Relaxed structures: NaLi2CrO4

One point defect at a time was put into NaLi2CrO4: Cr vacancy; Li-on-Cr antisite. The perfect cell has 32 atoms. Its lattice was held, and the atoms relaxed.

NaLi2CrO4 (I-42m), spin-polarized, relaxed in r2SCAN+rVV10:
{"group": "I-42m", "cell": {"a": 4.954, "c": 7.162}, "sites": [["Cr", "2b", 0, 0, 0.5], ["Li", "4d", 0, 0.5, 0.25], ["Na", "2a", 0, 0, 0], ["O", "8i", 0.1975, 0.1975, 0.6379]]}

A neutral Cr vacancy in NaLi2CrO4 (I-42m), 32-atom cell, spin-polarized, relaxed in r2SCAN:
{"group": "I-4m2", "cell": {"a": 6.982, "c": 14.712}, "sites": [["Cr", "2a", 0, 0, 0], ["Cr", "2c", 0, 0.5, 0.25], ["Cr", "2d", 0, 0.5, 0.75], ["Li", "16j", 0.2482, 0.2496, 0.3821], ["Na", "4e", 0, 0, 0.2927], ["Na", "4f", 0, 0.5, 0.0017], ["O", "8i", 0, 0.1955, 0.066], ["O", "8i", 0, 0.2286, 0.5832], ["O", "8i", 0, 0.302, 0.8116], ["O", "8i", 0, 0.3107, 0.3175]]}

A neutral Cr vacancy in NaLi2CrO4 (I-42m), 32-atom cell, spin-polarized, relaxed in PBEsol (doubtful):
{"group": "I-4m2", "cell": {"a": 7.066, "c": 14.228}, "sites": [["Cr", "2a", 0, 0, 0], ["Cr", "2c", 0, 0.5, 0.25], ["Cr", "2d", 0, 0.5, 0.75], ["Li", "16j", 0.2439, 0.2501, 0.6164], ["Na", "4e", 0, 0, 0.2977], ["Na", "4f", 0, 0.5, 0], ["O", "8i", 0, 0.1928, 0.0664], ["O", "8i", 0, 0.2304, 0.5826], ["O", "8i", 0, 0.3037, 0.814], ["O", "8i", 0, 0.3126, 0.3189]]}

A neutral Cr vacancy in NaLi2CrO4 (I-42m), 32-atom cell, spin-polarized, relaxed in r2SCAN+rVV10:
{"group": "I-4m2", "cell": {"a": 7.006, "c": 14.323}, "sites": [["Cr", "2a", 0, 0, 0], ["Cr", "2c", 0, 0.5, 0.25], ["Cr", "2d", 0, 0.5, 0.75], ["Li", "16j", 0.2469, 0.248, 0.3841], ["Na", "4e", 0, 0, 0.2906], ["Na", "4f", 0, 0.5, 0.0043], ["O", "8i", 0, 0.1954, 0.0676], ["O", "8i", 0, 0.2265, 0.5804], ["O", "8i", 0, 0.3028, 0.8133], ["O", "8i", 0, 0.3108, 0.3188]]}

A neutral Li-on-Cr antisite in NaLi2CrO4 (I-42m), 32-atom cell, spin-polarized, relaxed in r2SCAN:
{"group": "I-4m2", "cell": {"a": 6.982, "c": 14.712}, "sites": [["Cr", "2a", 0, 0, 0], ["Cr", "2c", 0, 0.5, 0.25], ["Cr", "2d", 0, 0.5, 0.75], ["Li", "2b", 0, 0, 0.5], ["Li", "16j", 0.2441, 0.2467, 0.3793], ["Na", "4e", 0, 0, 0.2806], ["Na", "4f", 0, 0.5, 0.5169], ["O", "8i", 0, 0.1975, 0.0651], ["O", "8i", 0, 0.2013, 0.5886], ["O", "8i", 0, 0.3028, 0.8129], ["O", "8i", 0, 0.3101, 0.3156]]}

A neutral Li-on-Cr antisite in NaLi2CrO4 (I-42m), 32-atom cell, spin-polarized, relaxed in PBEsol (doubtful):
{"group": "I-4m2", "cell": {"a": 7.066, "c": 14.228}, "sites": [["Cr", "2a", 0, 0, 0], ["Cr", "2c", 0, 0.5, 0.25], ["Cr", "2d", 0, 0.5, 0.75], ["Li", "2b", 0, 0, 0.5], ["Li", "16j", 0.24, 0.2479, 0.6194], ["Na", "4e", 0, 0, 0.2879], ["Na", "4f", 0, 0.5, 0.5123], ["O", "8i", 0, 0.193, 0.0654], ["O", "8i", 0, 0.215, 0.5846], ["O", "8i", 0, 0.3027, 0.8135], ["O", "8i", 0, 0.3118, 0.3181]]}

A neutral Li-on-Cr antisite in NaLi2CrO4 (I-42m), 32-atom cell, spin-polarized, relaxed in r2SCAN+rVV10:
{"group": "I-4m2", "cell": {"a": 7.006, "c": 14.323}, "sites": [["Cr", "2a", 0, 0, 0], ["Cr", "2c", 0, 0.5, 0.25], ["Cr", "2d", 0, 0.5, 0.75], ["Li", "2b", 0, 0, 0.5], ["Li", "16j", 0.2444, 0.2466, 0.3799], ["Na", "4e", 0, 0, 0.2769], ["Na", "4f", 0, 0.5, 0.5151], ["O", "8i", 0, 0.1975, 0.067], ["O", "8i", 0, 0.2013, 0.5895], ["O", "8i", 0, 0.3036, 0.8146], ["O", "8i", 0, 0.3101, 0.3167]]}
